Relaxed structures: Sc3GaN4

One point defect at a time was put into Sc3GaN4: N vacancy (next to 1 Ga and 5 Sc); N vacancy (next to 2 Ga and 4 Sc); Ga vacancy. The perfect cell has 32 atoms. Its lattice was held, and the atoms relaxed.

Sc3GaN4 (C2/m), relaxed in r2SCAN+D3(BJ):
{"group": "C2/m", "cell": {"a": 10.31, "b": 3.124, "c": 5.434, "beta": 99.14}, "sites": [["Ga", "2a", 0, 0, 0], ["N", "4i", 0.1207, 0.5, 0.8809], ["N", "4i", 0.1261, 0, 0.3766], ["Sc", "2d", 0, 0.5, 0.5], ["Sc", "4i", 0.2499, 0.5, 0.2479]]}

A neutral N vacancy (next to 1 Ga and 5 Sc) in Sc3GaN4 (C2/m), 32-atom cell, relaxed in r2SCAN:
31
Lattice="5.1741 -4.7019 0.0377 4.2722 1.5673 5.4195 -6.0761 -1.5673 5.3441" pbc="T T T"
Ga 0.111 0.013 0.222
N 3.811 -3.126 0.673
Sc 2.418 -1.625 1.288
N 0.948 -3.119 2.009
Sc -0.516 -1.631 2.727
Sc 4.671 -3.069 2.763
N 3.273 -1.558 3.333
N 3.322 -4.697 3.37
Sc 1.894 -3.103 4.036
Sc -3.292 -1.574 4.021
Sc 2.006 0.013 4.172
N 0.448 -4.688 4.743
N 0.456 -1.537 4.721
N 5.631 -3.158 4.766
Ga -0.89 0.001 5.333
Ga -0.898 -3.144 5.397
Ga 4.312 -1.571 5.494
N 2.92 -3.124 6.027
N -2.275 -1.569 5.994
N 2.916 -0.013 6.071
Sc 1.534 -4.629 6.669
Sc 1.427 -1.566 6.746
Sc 6.629 -3.145 6.798
N 0.046 -3.154 7.385
N 0.052 0.001 7.415
Sc 3.812 -3.157 8.125
Sc -1.377 -1.547 8.064
N 2.347 -4.722 8.685
N 2.397 -1.57 8.759
Sc 1.011 -3.172 9.414
N -0.457 -1.588 10.136

A neutral N vacancy (next to 1 Ga and 5 Sc) in Sc3GaN4 (C2/m), 32-atom cell, relaxed in PBEsol:
31
Lattice="5.1444 -4.6813 0.042 4.2523 1.5604 5.3959 -6.0365 -1.5604 5.3119" pbc="T T T"
Ga 0.103 0.013 0.206
N 3.782 -3.11 0.677
Sc 2.405 -1.616 1.286
N 0.946 -3.106 2.007
Sc -0.509 -1.622 2.71
Sc 4.648 -3.059 2.75
N 3.304 -4.677 3.348
N 3.26 -1.553 3.318
Sc 1.883 -3.09 4.017
Sc -3.273 -1.567 3.996
Sc 1.993 0.013 4.152
N 0.458 -4.666 4.717
N 5.608 -3.145 4.743
N 0.463 -1.531 4.696
Ga -0.882 0 5.31
Ga -0.888 -3.126 5.366
Ga 4.288 -1.567 5.459
N 2.902 -3.112 6.004
N -2.263 -1.561 5.967
N 2.896 -0.015 6.046
Sc 1.532 -4.61 6.64
Sc 1.429 -1.56 6.717
Sc 6.599 -3.13 6.772
N 0.056 -3.141 7.357
N 0.059 0.001 7.383
Sc -1.359 -1.542 8.022
Sc 3.799 -3.141 8.088
N 2.347 -4.701 8.651
N 2.391 -1.561 8.711
Sc 1.008 -3.156 9.368
N -0.437 -1.581 10.08

A neutral N vacancy (next to 1 Ga and 5 Sc) in Sc3GaN4 (C2/m), 32-atom cell, relaxed in r2SCAN+D3(BJ):
31
Lattice="5.1547 -4.6854 0.0357 4.2542 1.5618 5.3943 -6.0552 -1.5618 5.3229" pbc="T T T"
Ga 0.095 0.011 0.186
N 3.797 -3.114 0.67
Sc 2.403 -1.614 1.286
N 0.945 -3.108 2
Sc 4.656 -3.064 2.744
Sc -0.51 -1.62 2.711
N 3.265 -1.554 3.326
N 3.309 -4.681 3.356
Sc 1.886 -3.095 4.021
Sc -3.279 -1.567 4.005
Sc 1.988 0.011 4.149
N 0.445 -4.673 4.724
N 5.607 -3.145 4.743
N 0.452 -1.534 4.703
Ga -0.889 0.001 5.317
Ga -0.897 -3.13 5.369
Ga 4.289 -1.567 5.456
N 2.906 -3.116 6.003
N -2.269 -1.563 5.973
N 2.904 -0.013 6.042
Sc 1.52 -4.619 6.645
Sc 1.423 -1.562 6.717
Sc 6.602 -3.132 6.764
N 0.045 -3.144 7.355
N 0.049 0.001 7.379
Sc -1.372 -1.544 8.03
Sc 3.797 -3.143 8.086
N 2.344 -4.704 8.665
N 2.388 -1.562 8.724
Sc 1.002 -3.157 9.376
N -0.458 -1.58 10.091

A neutral N vacancy (next to 2 Ga and 4 Sc) in Sc3GaN4 (C2/m), 32-atom cell, relaxed in r2SCAN:
31
Lattice="5.1741 -4.7019 0.0377 4.2722 1.5673 5.4195 -6.0761 -1.5673 5.3441" pbc="T T T"
Ga 5.151 -4.673 0.078
N 3.822 -3.131 0.66
Sc 2.363 -1.573 1.407
N 0.967 -3.122 2.011
N 0.96 -0.01 2.003
Sc 4.735 -3.125 2.734
Sc -0.452 -1.566 2.685
N 3.307 -4.698 3.389
N 3.301 -1.556 3.36
Sc -3.218 -1.489 4.007
Sc 1.911 -3.119 4.074
Sc 1.914 -0.018 4.077
N 0.467 -4.686 4.744
N 5.638 -3.153 4.786
N 0.435 -1.566 4.761
Ga -0.935 -3.126 5.321
Ga 4.285 -4.698 5.407
Ga 4.243 -1.6 5.465
N 2.938 -3.127 6.041
N -2.27 -1.576 6.015
N 2.91 -0.005 6.051
Sc 1.444 -4.698 6.721
Sc 6.634 -3.132 6.769
Sc 1.441 -1.569 6.769
N 0.062 -0.006 7.446
N 0.073 -3.132 7.461
Sc -1.384 -1.569 8.008
Sc 3.832 -3.143 8.107
N 2.414 -4.716 8.765
N 2.395 -1.569 8.798
Sc 1.059 -3.215 9.426

A neutral N vacancy (next to 2 Ga and 4 Sc) in Sc3GaN4 (C2/m), 32-atom cell, relaxed in PBEsol:
31
Lattice="5.1444 -4.6813 0.042 4.2523 1.5604 5.3959 -6.0365 -1.5604 5.3119" pbc="T T T"
Ga 5.125 -4.662 0.076
N 3.795 -3.117 0.662
Sc 2.353 -1.567 1.405
N 0.966 -3.107 2.01
N 0.958 -0.011 2.002
Sc 4.711 -3.113 2.723
Sc -0.448 -1.559 2.673
N 3.284 -1.548 3.341
N 3.288 -4.679 3.368
Sc -3.199 -1.481 3.982
Sc 1.899 -3.105 4.053
Sc 1.899 -0.018 4.055
N 0.475 -4.667 4.718
N 0.442 -1.56 4.736
N 5.616 -3.136 4.762
Ga -0.921 -3.116 5.301
Ga 4.264 -4.676 5.388
Ga 4.225 -1.584 5.432
N 2.922 -3.113 6.016
N -2.259 -1.57 5.987
N 2.89 -0.005 6.026
Sc 1.446 -4.677 6.69
Sc 6.607 -3.118 6.743
Sc 1.445 -1.561 6.739
N 0.079 -3.118 7.428
N 0.069 -0.006 7.416
Sc -1.369 -1.561 7.965
Sc 3.818 -3.127 8.067
N 2.405 -4.695 8.716
N 2.385 -1.562 8.749
Sc 1.06 -3.203 9.378

A neutral N vacancy (next to 2 Ga and 4 Sc) in Sc3GaN4 (C2/m), 32-atom cell, relaxed in r2SCAN+D3(BJ):
31
Lattice="5.1547 -4.6854 0.0357 4.2542 1.5618 5.3943 -6.0552 -1.5618 5.3229" pbc="T T T"
Ga 5.133 -4.66 0.069
N 3.807 -3.119 0.656
Sc 2.354 -1.567 1.396
N 0.962 -3.11 2
N 0.956 -0.01 1.992
Sc 4.715 -3.115 2.719
Sc -0.452 -1.561 2.674
N 3.29 -1.55 3.35
N 3.293 -4.682 3.374
Sc -3.21 -1.487 3.991
Sc 1.9 -3.109 4.055
Sc 1.902 -0.017 4.058
N 0.462 -4.671 4.724
N 0.432 -1.561 4.74
N 5.614 -3.138 4.762
Ga -0.93 -3.116 5.307
Ga -0.889 0.003 5.349
Ga 4.226 -1.592 5.433
N 2.924 -3.116 6.015
N -2.263 -1.571 5.991
N 2.898 -0.005 6.023
Sc 1.439 -4.682 6.692
Sc 6.608 -3.121 6.737
Sc 1.436 -1.563 6.738
N 0.068 -3.121 7.423
N 0.058 -0.006 7.41
Sc -1.379 -1.563 7.98
Sc 3.814 -3.13 8.07
N 2.403 -4.699 8.731
N 2.382 -1.563 8.759
Sc 1.049 -3.201 9.386

A neutral Ga vacancy in Sc3GaN4 (C2/m), 32-atom cell, spin-polarized, relaxed in r2SCAN:
{"group": "P-1", "cell": {"a": 6.991, "b": 7.077, "c": 8.242, "alpha": 90.54, "beta": 114.47, "gamma": 107.58}, "sites": [["Ga", "1g", 0, 0.5, 0.5], ["Ga", "2i", 0.4873, 0.2395, 0.2434], ["N", "2i", 0.0639, 0.2167, 0.5963], ["N", "2i", 0.065, 0.6997, 0.1006], ["N", "2i", 0.1867, 0.6574, 0.7746], ["N", "2i", 0.2034, 0.1641, 0.2965], ["N", "2i", 0.309, 0.5938, 0.476], ["N", "2i", 0.3312, 0.1004, 0.9726], ["N", "2i", 0.4357, 0.527, 0.1548], ["N", "2i", 0.44, 0.0321, 0.658], ["Sc", "2i", 0.1237, 0.9389, 0.6932], ["Sc", "2i", 0.1241, 0.4257, 0.1874], ["Sc", "2i", 0.247, 0.8753, 0.373], ["Sc", "2i", 0.2482, 0.3709, 0.8773], ["Sc", "2i", 0.3644, 0.8158, 0.0601], ["Sc", "2i", 0.3789, 0.3173, 0.5671]]}

A neutral Ga vacancy in Sc3GaN4 (C2/m), 32-atom cell, spin-polarized, relaxed in PBEsol (doubtful):
{"group": "P-1", "cell": {"a": 6.956, "b": 7.045, "c": 8.191, "alpha": 90.55, "beta": 114.39, "gamma": 107.58}, "sites": [["Ga", "1g", 0, 0.5, 0.5], ["Ga", "2i", 0.486, 0.2393, 0.243], ["N", "2i", 0.0641, 0.2161, 0.5968], ["N", "2i", 0.0647, 0.6992, 0.1013], ["N", "2i", 0.1869, 0.6572, 0.7754], ["N", "2i", 0.2012, 0.1638, 0.2971], ["N", "2i", 0.3097, 0.5944, 0.4759], ["N", "2i", 0.3307, 0.1002, 0.9712], ["N", "2i", 0.4352, 0.5276, 0.1542], ["N", "2i", 0.4402, 0.0331, 0.6575], ["Sc", "2i", 0.1232, 0.9391, 0.6933], ["Sc", "2i", 0.1241, 0.426, 0.1875], ["Sc", "2i", 0.2467, 0.8759, 0.3725], ["Sc", "2i", 0.2482, 0.37, 0.8774], ["Sc", "2i", 0.3647, 0.8161, 0.0598], ["Sc", "2i", 0.3792, 0.3166, 0.5666]]}

A neutral Ga vacancy in Sc3GaN4 (C2/m), 32-atom cell, spin-polarized, relaxed in r2SCAN+D3(BJ):
{"group": "P-1", "cell": {"a": 6.966, "b": 7.045, "c": 8.212, "alpha": 90.51, "beta": 114.48, "gamma": 107.56}, "sites": [["Ga", "1g", 0, 0.5, 0.5], ["Ga", "2i", 0.4877, 0.2398, 0.2435], ["N", "2i", 0.0638, 0.2171, 0.596], ["N", "2i", 0.0648, 0.7002, 0.1004], ["N", "2i", 0.187, 0.6572, 0.7746], ["N", "2i", 0.203, 0.1637, 0.2958], ["N", "2i", 0.3091, 0.5939, 0.4759], ["N", "2i", 0.3306, 0.1002, 0.9726], ["N", "2i", 0.4358, 0.5271, 0.1549], ["N", "2i", 0.4398, 0.032, 0.6579], ["Sc", "2i", 0.1236, 0.9389, 0.6932], ["Sc", "2i", 0.1241, 0.4257, 0.1875], ["Sc", "2i", 0.2471, 0.8753, 0.3729], ["Sc", "2i", 0.2482, 0.3709, 0.8773], ["Sc", "2i", 0.3644, 0.8156, 0.06], ["Sc", "2i", 0.379, 0.3171, 0.567]]}
